Relaxed structures: CaCN2

One point defect at a time was put into CaCN2: Ca interstitial; Cu interstitial. The perfect cell has 32 atoms. Its lattice was held, and the atoms relaxed.

A neutral Ca interstitial in CaCN2 (R-3m), 32-atom cell, relaxed in r2SCAN (VASP):
33
Lattice="7.3775 0 0 -3.6888 -6.3891 0 0 4.2594 -9.8861" pbc="T T T"
Ca 1.83 1.134 -9.796
Ca -0.024 -2.026 -9.732
Ca 3.684 -2.026 -9.732
N -0.028 0.153 -8.609
N 3.688 0.153 -8.609
N 1.83 3.238 -8.566
N 5.519 3.203 -8.639
C -0.053 0.021 -7.392
C 3.714 0.021 -7.392
C 5.519 2.996 -7.43
C 1.83 3.159 -7.338
N 1.83 -3.557 -6.208
N -0.057 -0.134 -6.169
N 3.718 -0.134 -6.169
N -1.858 -3.306 -6.114
Ca 1.83 -1.351 -5.421
Ca -1.858 -1.187 -4.885
Ca 0.025 1.96 -4.831
Ca 3.636 1.96 -4.831
N 0.078 -2.2 -3.706
N 3.583 -2.2 -3.706
N 5.519 0.887 -3.583
N 1.83 1.306 -3.523
C -0.084 -2.228 -2.478
C 3.745 -2.228 -2.478
Ca 1.83 -0.708 -2.492
C 5.519 1.015 -2.358
C -1.858 -4.673 -2.249
N 0.048 -2.003 -1.265
N 3.613 -2.003 -1.265
N -1.858 -5.377 -1.097
N 1.83 -5.247 -1.134
Ca -1.858 -3.184 -0.191

A neutral Ca interstitial in CaCN2 (R-3m), 32-atom cell, relaxed in PBEsol (VASP):
33
Lattice="7.3252 0 0 -3.6626 -6.3438 0 0 4.2292 -9.8541" pbc="T T T"
Ca 1.817 1.136 -9.763
Ca -0.023 -2.007 -9.704
Ca 3.658 -2.007 -9.704
N -0.033 0.157 -8.59
N 3.668 0.157 -8.59
N 5.48 3.188 -8.624
N 1.817 3.229 -8.546
C -0.056 0.019 -7.369
C 3.691 0.019 -7.369
C 5.48 2.971 -7.412
C 1.817 3.139 -7.314
N 1.817 -3.544 -6.187
N -1.845 -3.291 -6.085
N -0.057 -0.143 -6.141
N 3.692 -0.143 -6.141
Ca 1.817 -1.358 -5.406
Ca -1.845 -1.19 -4.86
Ca 0.02 1.939 -4.823
Ca 3.615 1.939 -4.823
N 0.082 -2.192 -3.697
N 3.553 -2.192 -3.697
N 5.48 0.877 -3.581
N 1.817 1.32 -3.515
C -0.099 -2.228 -2.463
C 3.734 -2.228 -2.463
Ca 1.817 -0.715 -2.483
C 1.817 -5.334 -2.352
C -1.845 -4.646 -2.246
N 0.055 -1.976 -1.248
N 3.58 -1.976 -1.248
N -1.845 -5.32 -1.091
N 1.817 -5.202 -1.123
Ca -1.845 -3.138 -0.186

A neutral Ca interstitial in CaCN2 (R-3m), 32-atom cell, relaxed in LDA (CP2K):
33
Lattice="7.2159 0 0 -3.608 -6.2492 0 0 4.1661 -9.8236" pbc="T T T"
Ca -0.017 -1.956 -9.679
Ca 3.598 -1.956 -9.679
Ca 1.79 1.139 -9.731
N -0.039 0.179 -8.555
N 3.62 0.179 -8.555
N 5.398 3.165 -8.595
N 1.79 3.211 -8.525
C 5.398 2.916 -7.396
C -0.061 0.016 -7.342
C 3.642 0.016 -7.342
C 1.79 3.092 -7.301
N 1.79 -3.53 -6.18
N -1.818 -3.274 -6.081
N -0.058 -0.172 -6.123
N 3.639 -0.172 -6.123
Ca 1.79 -1.375 -5.378
Ca -1.818 -1.207 -4.836
Ca 0.011 1.89 -4.821
Ca 3.569 1.89 -4.821
N 0.085 -2.189 -3.675
N 3.496 -2.189 -3.675
N 5.398 0.842 -3.57
N 1.79 1.345 -3.493
Ca 1.79 -0.702 -2.483
C -0.113 -2.212 -2.445
C 3.693 -2.212 -2.445
C 5.398 0.996 -2.349
C -1.818 -4.548 -2.233
N 0.057 -1.923 -1.242
N 3.523 -1.923 -1.242
N -1.818 -5.21 -1.089
N 1.79 -5.101 -1.127
Ca 5.398 -3.055 -0.185

A neutral Cu interstitial in CaCN2 (R-3m), 32-atom cell, relaxed in r2SCAN (VASP):
{"group": "R3m", "cell": {"a": 7.378, "c": 29.658}, "sites": [["C", "3a", 0, 0, 0.2499], ["C", "3a", 0, 0, 0.7509], ["C", "9b", 0.0024, 0.5012, 0.2504], ["C", "9b", 0.0215, 0.5108, 0.7479], ["Ca", "3a", 0, 0, 0.0028], ["Ca", "3a", 0, 0, 0.4975], ["Ca", "9b", 0.0004, 0.5002, 0.9995], ["Ca", "9b", 0.0065, 0.5032, 0.5028], ["Cu", "3a", 0, 0, 0.1044], ["N", "3a", 0, 0, 0.2084], ["N", "3a", 0, 0, 0.2912], ["N", "3a", 0, 0, 0.7095], ["N", "3a", 0, 0, 0.7925], ["N", "9b", 0.0072, 0.5036, 0.2089], ["N", "9b", 0.0146, 0.5073, 0.7906], ["N", "9b", 0.168, 0.336, 0.6251], ["N", "9b", 0.1765, 0.353, 0.0405]]}

A neutral Cu interstitial in CaCN2 (R-3m), 32-atom cell, relaxed in LDA (CP2K):
{"group": "R3m", "cell": {"a": 7.216, "c": 29.471}, "sites": [["C", "3a", 0, 0, 0.25], ["C", "3a", 0, 0, 0.751], ["C", "9b", 0.0025, 0.5013, 0.2504], ["C", "9b", 0.0223, 0.5111, 0.7478], ["Ca", "3a", 0, 0, 0.0028], ["Ca", "3a", 0, 0, 0.4973], ["Ca", "9b", 0, 0.5, 0.9994], ["Ca", "9b", 0.0063, 0.5032, 0.5029], ["Cu", "3a", 0, 0, 0.1049], ["N", "3a", 0, 0, 0.2083], ["N", "3a", 0, 0, 0.2916], ["N", "3a", 0, 0, 0.7092], ["N", "3a", 0, 0, 0.7928], ["N", "9b", 0.0077, 0.5039, 0.2086], ["N", "9b", 0.0142, 0.5071, 0.7908], ["N", "9b", 0.1682, 0.3364, 0.6254], ["N", "9b", 0.1763, 0.3526, 0.0402]]}
